Relaxed structures: Ta3W

In Ta3W, every Ta atom was replaced by Ti or Zr. Each began in the structure of Ta3W, and the atoms and the lattice relaxed within its symmetry.

Ta3W (Immm), relaxed in AM05 (Quantum ESPRESSO):
{"group": "Immm", "cell": {"a": 3.23, "b": 4.59, "c": 9.188}, "sites": [["Ta", "2a", 0, 0, 0], ["Ta", "4j", 0, 0.5, 0.2421], ["W", "2c", 0, 0, 0.5]]}

Ta3W (Immm), relaxed in TM (VASP):
{"group": "Immm", "cell": {"a": 3.251, "b": 4.617, "c": 9.239}, "sites": [["Ta", "2a", 0, 0, 0], ["Ta", "4j", 0, 0.5, 0.2418], ["W", "2c", 0, 0, 0.5]]}

Ta3W (Immm), relaxed in r2SCAN+D3(BJ)-ATM (our DFT code):
{"group": "Immm", "cell": {"a": 3.248, "b": 4.615, "c": 9.238}, "sites": [["Ta", "2a", 0, 0, 0], ["Ta", "4j", 0, 0.5, 0.241], ["W", "2c", 0, 0, 0.5]]}

Ta3W (Immm), relaxed in HSEsol+SOC (our DFT code):
{"group": "Immm", "cell": {"a": 3.232, "b": 4.596, "c": 9.215}, "sites": [["Ta", "2a", 0, 0, 0], ["Ta", "4j", 0, 0.5, 0.2395], ["W", "2c", 0, 0, 0.5]]}

Ta3W (Immm), relaxed in vdW-DF-C09 (SIESTA):
{"group": "Immm", "cell": {"a": 3.241, "b": 4.6, "c": 9.219}, "sites": [["Ta", "2a", 0, 0, 0], ["Ta", "4j", 0, 0.5, 0.2423], ["W", "2c", 0, 0, 0.5]]}

Ti3W (Immm), relaxed in AM05 (Quantum ESPRESSO):
{"group": "Immm", "cell": {"a": 3.182, "b": 4.53, "c": 8.966}, "sites": [["Ti", "2a", 0, 0, 0], ["Ti", "4j", 0, 0.5, 0.2302], ["W", "2c", 0, 0, 0.5]]}

Ti3W (Immm), relaxed in TM (VASP):
{"group": "Immm", "cell": {"a": 3.21, "b": 4.552, "c": 9.066}, "sites": [["Ti", "2a", 0, 0, 0], ["Ti", "4j", 0, 0.5, 0.2297], ["W", "2c", 0, 0, 0.5]]}

Ti3W (Immm), relaxed in r2SCAN+D3(BJ)-ATM (our DFT code):
{"group": "Immm", "cell": {"a": 3.202, "b": 4.539, "c": 9.09}, "sites": [["Ti", "2a", 0, 0, 0], ["Ti", "4j", 0, 0.5, 0.227], ["W", "2c", 0, 0, 0.5]]}

Ti3W (Immm), relaxed in HSE06 (our DFT code):
{"group": "Immm", "cell": {"a": 3.215, "b": 4.527, "c": 9.193}, "sites": [["Ti", "2a", 0, 0, 0], ["Ti", "4j", 0, 0.5, 0.2235], ["W", "2c", 0, 0, 0.5]]}

Ti3W (Immm), relaxed in HSEsol+SOC (our DFT code):
{"group": "Immm", "cell": {"a": 3.189, "b": 4.485, "c": 9.115}, "sites": [["Ti", "2a", 0, 0, 0], ["Ti", "4j", 0, 0.5, 0.2243], ["W", "2c", 0, 0, 0.5]]}

Ti3W (Immm), relaxed in vdW-DF-C09 (SIESTA):
{"group": "Immm", "cell": {"a": 3.198, "b": 4.533, "c": 8.98}, "sites": [["Ti", "2a", 0, 0, 0], ["Ti", "4j", 0, 0.5, 0.231], ["W", "2c", 0, 0, 0.5]]}

Zr3W (Immm), relaxed in r2SCAN+D3(BJ)-ATM (our DFT code):
{"group": "Immm", "cell": {"a": 3.421, "b": 4.911, "c": 9.951}, "sites": [["W", "2c", 0, 0, 0.5], ["Zr", "2a", 0, 0, 0], ["Zr", "4j", 0, 0.5, 0.2198]]}

Zr3W (Immm), relaxed in HSE06 (our DFT code):
{"group": "Immm", "cell": {"a": 3.427, "b": 4.916, "c": 10.052}, "sites": [["W", "2c", 0, 0, 0.5], ["Zr", "2a", 0, 0, 0], ["Zr", "4j", 0, 0.5, 0.2163]]}

Zr3W (Immm), relaxed in HSEsol+SOC (our DFT code):
{"group": "Immm", "cell": {"a": 3.401, "b": 4.876, "c": 9.957}, "sites": [["W", "2c", 0, 0, 0.5], ["Zr", "2a", 0, 0, 0], ["Zr", "4j", 0, 0.5, 0.2177]]}

Zr3W (Immm), relaxed in vdW-DF-C09 (SIESTA):
{"group": "Immm", "cell": {"a": 3.396, "b": 4.894, "c": 9.781}, "sites": [["W", "2c", 0, 0, 0.5], ["Zr", "2a", 0, 0, 0], ["Zr", "4j", 0, 0.5, 0.2244]]}

Zr3W (Immm), held on the lattice of Ta3W, relaxed in r2SCAN (our DFT code):
{"group": "Immm", "cell": {"a": 3.257, "b": 4.626, "c": 9.26}, "sites": [["W", "2c", 0, 0, 0.5], ["Zr", "2a", 0, 0, 0], ["Zr", "4j", 0, 0.5, 0.2335]]}

Zr3W (Immm), held on the lattice of Ta3W, relaxed in PBEsol (our DFT code):
{"group": "Immm", "cell": {"a": 3.234, "b": 4.597, "c": 9.201}, "sites": [["W", "2c", 0, 0, 0.5], ["Zr", "2a", 0, 0, 0], ["Zr", "4j", 0, 0.5, 0.2366]]}

Zr3W (Immm), held on the lattice of Ta3W, relaxed in r2SCAN+D3(BJ)-ATM (our DFT code):
{"group": "Immm", "cell": {"a": 3.248, "b": 4.616, "c": 9.237}, "sites": [["W", "2c", 0, 0, 0.5], ["Zr", "2a", 0, 0, 0], ["Zr", "4j", 0, 0.5, 0.2341]]}

Zr3W (Immm), held on the lattice of Ta3W, relaxed in HSE06 (our DFT code):
{"group": "Immm", "cell": {"a": 3.252, "b": 4.636, "c": 9.269}, "sites": [["W", "2c", 0, 0, 0.5], ["Zr", "2a", 0, 0, 0], ["Zr", "4j", 0, 0.5, 0.2295]]}

Zr3W (Immm), held on the lattice of Ta3W, relaxed in HSEsol+SOC (our DFT code):
{"group": "Immm", "cell": {"a": 3.232, "b": 4.597, "c": 9.216}, "sites": [["W", "2c", 0, 0, 0.5], ["Zr", "2a", 0, 0, 0], ["Zr", "4j", 0, 0.5, 0.2314]]}

Zr3W (Immm), held on the lattice of Ta3W, relaxed in vdW-DF-C09 (SIESTA):
{"group": "Immm", "cell": {"a": 3.241, "b": 4.6, "c": 9.218}, "sites": [["W", "2c", 0, 0, 0.5], ["Zr", "2a", 0, 0, 0], ["Zr", "4j", 0, 0.5, 0.2371]]}
